Relaxed structures: Ag3GeS4

In Ag3GeS4, every Ag atom was replaced by Cu or Au. Each began in the structure of Ag3GeS4, and the atoms and the lattice relaxed within its symmetry.

Ag3GeS4 (I-42m), relaxed in LDA (VASP):
{"group": "I-42m", "cell": {"a": 5.522, "c": 11.021}, "sites": [["Ag", "2a", 0, 0, 0], ["Ag", "4d", 0, 0.5, 0.25], ["Ge", "2b", 0, 0, 0.5], ["S", "8i", 0.234, 0.234, 0.6184]]}

Ag3GeS4 (I-42m), relaxed in SOGGA (VASP):
{"group": "I-42m", "cell": {"a": 5.55, "c": 11.045}, "sites": [["Ag", "2a", 0, 0, 0], ["Ag", "4d", 0, 0.5, 0.25], ["Ge", "2b", 0, 0, 0.5], ["S", "8i", 0.2319, 0.2319, 0.6175]]}

Ag3GeS4 (I-42m), relaxed in r2SCAN+SOC (our DFT code):
{"group": "I-42m", "cell": {"a": 5.656, "c": 11.179}, "sites": [["Ag", "2a", 0, 0, 0], ["Ag", "4d", 0, 0.5, 0.25], ["Ge", "2b", 0, 0, 0.5], ["S", "8i", 0.2276, 0.2276, 0.6156]]}

Ag3GeS4 (I-42m), relaxed in rev-vdW-DF2 (CP2K):
{"group": "I-42m", "cell": {"a": 5.688, "c": 11.281}, "sites": [["Ag", "2a", 0, 0, 0], ["Ag", "4d", 0, 0.5, 0.25], ["Ge", "2b", 0, 0, 0.5], ["S", "8i", 0.2299, 0.2299, 0.6167]]}

Cu3GeS4 (I-42m), relaxed in r2SCAN (our DFT code):
{"group": "I-42m", "cell": {"a": 5.232, "c": 10.496}, "sites": [["Cu", "2a", 0, 0, 0], ["Cu", "4d", 0, 0.5, 0.25], ["Ge", "2b", 0, 0, 0.5], ["S", "8i", 0.2481, 0.2481, 0.6252]]}

Cu3GeS4 (I-42m), relaxed in PBEsol (our DFT code):
{"group": "I-42m", "cell": {"a": 5.192, "c": 10.433}, "sites": [["Cu", "2a", 0, 0, 0], ["Cu", "4d", 0, 0.5, 0.25], ["Ge", "2b", 0, 0, 0.5], ["S", "8i", 0.2488, 0.2488, 0.1265]]}

Cu3GeS4 (I-42m), relaxed in LDA (VASP):
{"group": "I-42m", "cell": {"a": 5.153, "c": 10.361}, "sites": [["Cu", "2a", 0, 0, 0], ["Cu", "4d", 0, 0.5, 0.25], ["Ge", "2b", 0, 0, 0.5], ["S", "8i", 0.2473, 0.2473, 0.1271]]}

Cu3GeS4 (I-42m), relaxed in SOGGA (VASP):
{"group": "I-42m", "cell": {"a": 5.172, "c": 10.394}, "sites": [["Cu", "2a", 0, 0, 0], ["Cu", "4d", 0, 0.5, 0.25], ["Ge", "2b", 0, 0, 0.5], ["S", "8i", 0.2492, 0.2492, 0.1263]]}

Cu3GeS4 (I-42m), relaxed in r2SCAN+SOC (our DFT code):
{"group": "I-42m", "cell": {"a": 5.231, "c": 10.498}, "sites": [["Cu", "2a", 0, 0, 0], ["Cu", "4d", 0, 0.5, 0.25], ["Ge", "2b", 0, 0, 0.5], ["S", "8i", 0.2481, 0.2481, 0.6252]]}

Cu3GeS4 (I-42m), relaxed in HSE06 (our DFT code):
{"group": "I-42m", "cell": {"a": 5.267, "c": 10.539}, "sites": [["Cu", "2a", 0, 0, 0], ["Cu", "4d", 0, 0.5, 0.25], ["Ge", "2b", 0, 0, 0.5], ["S", "8i", 0.245, 0.245, 0.6239]]}

Cu3GeS4 (I-42m), relaxed in rev-vdW-DF2 (CP2K):
{"group": "I-42m", "cell": {"a": 5.284, "c": 10.618}, "sites": [["Cu", "2a", 0, 0, 0], ["Cu", "4d", 0, 0.5, 0.25], ["Ge", "2b", 0, 0, 0.5], ["S", "8i", 0.2494, 0.2494, 0.1262]]}

Au3GeS4 (I-42m), unstable to distortion according to a learned potential, relaxed in PBEsol (our DFT code):
{"group": "I-42m", "cell": {"a": 5.551, "c": 11.078}, "sites": [["Au", "2a", 0, 0, 0], ["Au", "4d", 0, 0.5, 0.25], ["Ge", "2b", 0, 0, 0.5], ["S", "8i", 0.237, 0.237, 0.6194]]}

Au3GeS4 (I-42m), unstable to distortion according to a learned potential, relaxed in SOGGA (VASP):
{"group": "I-42m", "cell": {"a": 5.52, "c": 11.017}, "sites": [["Au", "2a", 0, 0, 0], ["Au", "4d", 0, 0.5, 0.25], ["Ge", "2b", 0, 0, 0.5], ["S", "8i", 0.2371, 0.2371, 0.6194]]}

Au3GeS4 (I-42m), unstable to distortion according to a learned potential, relaxed in r2SCAN+SOC (our DFT code):
{"group": "I-42m", "cell": {"a": 5.589, "c": 11.111}, "sites": [["Au", "2a", 0, 0, 0], ["Au", "4d", 0, 0.5, 0.25], ["Ge", "2b", 0, 0, 0.5], ["S", "8i", 0.234, 0.234, 0.618]]}

Au3GeS4 (I-42m), unstable to distortion according to a learned potential, relaxed in HSE06 (our DFT code):
{"group": "I-42m", "cell": {"a": 5.619, "c": 11.085}, "sites": [["Au", "2a", 0, 0, 0], ["Au", "4d", 0, 0.5, 0.25], ["Ge", "2b", 0, 0, 0.5], ["S", "8i", 0.2317, 0.2317, 0.617]]}

Au3GeS4 (I-42m), unstable to distortion according to a learned potential, relaxed in rev-vdW-DF2 (CP2K):
{"group": "I-42m", "cell": {"a": 5.63, "c": 11.24}, "sites": [["Au", "2a", 0, 0, 0], ["Au", "4d", 0, 0.5, 0.25], ["Ge", "2b", 0, 0, 0.5], ["S", "8i", 0.2372, 0.2372, 0.6194]]}

Cu3GeS4 (I-42m), held on the lattice of Ag3GeS4, relaxed in r2SCAN (our DFT code):
{"group": "I-42m", "cell": {"a": 5.658, "c": 11.18}, "sites": [["Cu", "2a", 0, 0, 0], ["Cu", "4d", 0, 0.5, 0.25], ["Ge", "2b", 0, 0, 0.5], ["S", "8i", 0.2403, 0.2403, 0.6228]]}

Cu3GeS4 (I-42m), held on the lattice of Ag3GeS4, relaxed in PBEsol (our DFT code):
{"group": "I-42m", "cell": {"a": 5.579, "c": 11.099}, "sites": [["Cu", "2a", 0, 0, 0], ["Cu", "4d", 0, 0.5, 0.25], ["Ge", "2b", 0, 0, 0.5], ["S", "8i", 0.2464, 0.2464, 0.625]]}

Cu3GeS4 (I-42m), held on the lattice of Ag3GeS4, relaxed in SOGGA (VASP):
{"group": "I-42m", "cell": {"a": 5.55, "c": 11.046}, "sites": [["Cu", "2a", 0, 0, 0], ["Cu", "4d", 0, 0.5, 0.25], ["Ge", "2b", 0, 0, 0.5], ["S", "8i", 0.2459, 0.2459, 0.6248]]}

Cu3GeS4 (I-42m), held on the lattice of Ag3GeS4, relaxed in r2SCAN+SOC (our DFT code):
{"group": "I-42m", "cell": {"a": 5.656, "c": 11.18}, "sites": [["Cu", "2a", 0, 0, 0], ["Cu", "4d", 0, 0.5, 0.25], ["Ge", "2b", 0, 0, 0.5], ["S", "8i", 0.2405, 0.2405, 0.6228]]}

Cu3GeS4 (I-42m), held on the lattice of Ag3GeS4, relaxed in HSE06 (our DFT code):
{"group": "I-42m", "cell": {"a": 5.681, "c": 11.212}, "sites": [["Cu", "2a", 0, 0, 0], ["Cu", "4d", 0, 0.5, 0.25], ["Ge", "2b", 0, 0, 0.5], ["S", "8i", 0.2349, 0.2349, 0.6203]]}

Cu3GeS4 (I-42m), held on the lattice of Ag3GeS4, relaxed in rev-vdW-DF2 (CP2K):
{"group": "I-42m", "cell": {"a": 5.688, "c": 11.281}, "sites": [["Cu", "2a", 0, 0, 0], ["Cu", "4d", 0, 0.5, 0.25], ["Ge", "2b", 0, 0, 0.5], ["S", "8i", 0.2469, 0.2469, 0.6253]]}
